Computed properties of NaFeAs2O6 (R3)

NaFeAs2O6 was modelled from NaFeBi2O6 (R3) by replacing Bi by As.

VASP relaxed the cell in HSE06, with PBE PAW potentials (O, Na_pv, Fe, As), a 520 eV cutoff, Gaussian smearing of 0.1 eV, 25% exact exchange screened at 0.2 1/Å, and energies, forces and stresses corrected to twice the k-points along each axis by r2SCAN's change. A copy was also relaxed with r2SCAN (VASP) and the machine-learned potential PET-OMat-S.

Computing times, on virtual CPUs of a shared Intel Xeon server
Method | k-points | One run
HSE06 (VASP) | 3×3×3 | not given
r2SCAN (VASP) | 7×7×7 | not given
v2-sregTM (VASP) | 7×7×7 | not given
PET-OMat-S | n/a | under 1 s on 1 CPU
PBEsol+DMFT (w2dynamics) | 8×8×8 | 7.2 min on 8 CPUs
One run is the wall time to compute the 10-atom cell from scratch, at fixed geometry with those k-points, plus any analysis of its bands, orbitals and charges, which differs between methods. Semilocal runs correct the energies, forces and stresses of HSE06 (VASP) for a coarse k-mesh, and a single run's time leaves them out. DMFT's k-points and times are for primitive cells, which can have fewer atoms, and one run covers its bands and all the iterations of its loop.

A machine-learned potential finds that this structure, once disturbed, distorts and gains at least 23 meV per atom. The HSE06 k-mesh is coarse, which can put its gap about 0.05 eV off. Bulk NaFeAs2O6 was computed with parallel spins. At its relaxed geometry under PBEsol, one antiparallel start ends about 35 meV per magnetic atom lower, so the moment, gap and stability given are not the ground state's.

The crystal is trigonal (R3). Its primitive cell in fractional coordinates:
a, b, c = 6.381, 6.381, 6.381 Å; α, β, γ = 46.74°, 46.74°, 46.74°
O 0.5484 0.8891 0.1637
O 0.8891 0.1637 0.5484
O 0.1637 0.5484 0.8891
O 0.4654 0.0604 0.7039
O 0.0604 0.7039 0.4654
O 0.7039 0.4654 0.0604
Na 0.0031 0.0031 0.0031
Fe 0.465 0.465 0.465
As 0.7925 0.7925 0.7925
As 0.2434 0.2434 0.2434

At 0 K, PET-OMat-S finds almost no stiffness against one strain.

Property | Method and value
Band gap (eV) | HSE06 gives 2.86, r2SCAN gives 1.26
Formation energy (eV/atom) | HSE06 gives −1.424, r2SCAN gives −1.482
Spin moment per atom (μB) | HSE06 gives 0.50, r2SCAN gives 0.50
Volume per atom (Å³) | HSE06 gives 12.59, r2SCAN gives 12.31, PET-OMat-S gives 12.88

PBEsol in the program VASP disagrees on the band gap, giving 0.36 eV. Dynamical mean-field theory (PBEsol+DMFT in w2dynamics; U = 7.2 eV and J = 0.82 eV on Fe d; a static U of 2 eV on As p and 8 eV on O p) describes the paramagnet at 600 K. Such results depend on U and J, and a gap is typically 0.6 eV off. The paramagnet is an insulator, whose states are 37% Fe d just below the gap and 3% just above. It has a gap of about 3.1 eV and unscreened d moments of up to 4.7 μB.